Relaxed structures: LiPd2Sn

In LiPd2Sn, one Li atom in 8 was replaced by Zn or Au. All runs used one cell of 32 atoms, in which the atoms and the lattice relaxed.

LiPd2Sn (Fm-3m), relaxed in r2SCAN:
{"group": "Fm-3m", "cell": {"a": 6.294}, "sites": [["Li", "4b", 0, 0, 0.5], ["Pd", "8c", 0.25, 0.25, 0.25], ["Sn", "4a", 0, 0, 0]]}

LiPd2Sn (Fm-3m), relaxed in r2SCAN+SOC:
{"group": "Fm-3m", "cell": {"a": 6.293}, "sites": [["Li", "4b", 0, 0, 0.5], ["Pd", "8c", 0.25, 0.25, 0.25], ["Sn", "4a", 0, 0, 0]]}

Zn substituting for Li in LiPd2Sn (Fm-3m), 1 in 8, relaxed in r2SCAN:
{"group": "Fm-3m", "cell": {"a": 12.607}, "sites": [["Li", "4a", 0, 0, 0], ["Li", "24d", 0, 0.25, 0.25], ["Pd", "32f", 0.1225, 0.1225, 0.3775], ["Pd", "32f", 0.1261, 0.1261, 0.1261], ["Sn", "8c", 0.25, 0.25, 0.25], ["Sn", "24e", 0, 0, 0.2459], ["Zn", "4b", 0, 0, 0.5]]}

Zn substituting for Li in LiPd2Sn (Fm-3m), 1 in 8, relaxed in PBEsol:
{"group": "Fm-3m", "cell": {"a": 12.526}, "sites": [["Li", "4a", 0, 0, 0], ["Li", "24d", 0, 0.25, 0.25], ["Pd", "32f", 0.1227, 0.1227, 0.3773], ["Pd", "32f", 0.1261, 0.1261, 0.1261], ["Sn", "8c", 0.25, 0.25, 0.25], ["Sn", "24e", 0, 0, 0.2461], ["Zn", "4b", 0, 0, 0.5]]}

Zn substituting for Li in LiPd2Sn (Fm-3m), 1 in 8, relaxed in r2SCAN+SOC:
{"group": "Fm-3m", "cell": {"a": 12.604}, "sites": [["Li", "4a", 0, 0, 0], ["Li", "24d", 0, 0.25, 0.25], ["Pd", "32f", 0.1225, 0.1225, 0.3775], ["Pd", "32f", 0.1261, 0.1261, 0.1261], ["Sn", "8c", 0.25, 0.25, 0.25], ["Sn", "24e", 0, 0, 0.2459], ["Zn", "4b", 0, 0, 0.5]]}

Au substituting for Li in LiPd2Sn (Fm-3m), 1 in 8, relaxed in r2SCAN:
{"group": "Fm-3m", "cell": {"a": 12.637}, "sites": [["Au", "4b", 0, 0, 0.5], ["Li", "4a", 0, 0, 0], ["Li", "24d", 0, 0.25, 0.25], ["Pd", "32f", 0.1247, 0.1247, 0.1247], ["Pd", "32f", 0.1268, 0.1268, 0.3732], ["Sn", "8c", 0.25, 0.25, 0.25], ["Sn", "24e", 0, 0, 0.2484]]}

Au substituting for Li in LiPd2Sn (Fm-3m), 1 in 8, relaxed in PBEsol:
{"group": "Fm-3m", "cell": {"a": 12.554}, "sites": [["Au", "4b", 0, 0, 0.5], ["Li", "4a", 0, 0, 0], ["Li", "24d", 0, 0.25, 0.25], ["Pd", "32f", 0.1248, 0.1248, 0.1248], ["Pd", "32f", 0.1268, 0.1268, 0.3732], ["Sn", "8c", 0.25, 0.25, 0.25], ["Sn", "24e", 0, 0, 0.2487]]}

Au substituting for Li in LiPd2Sn (Fm-3m), 1 in 8, relaxed in r2SCAN+SOC:
{"group": "Fm-3m", "cell": {"a": 12.633}, "sites": [["Au", "4b", 0, 0, 0.5], ["Li", "4a", 0, 0, 0], ["Li", "24d", 0, 0.25, 0.25], ["Pd", "32f", 0.1247, 0.1247, 0.1247], ["Pd", "32f", 0.1267, 0.1267, 0.3733], ["Sn", "8c", 0.25, 0.25, 0.25], ["Sn", "24e", 0, 0, 0.2484]]}
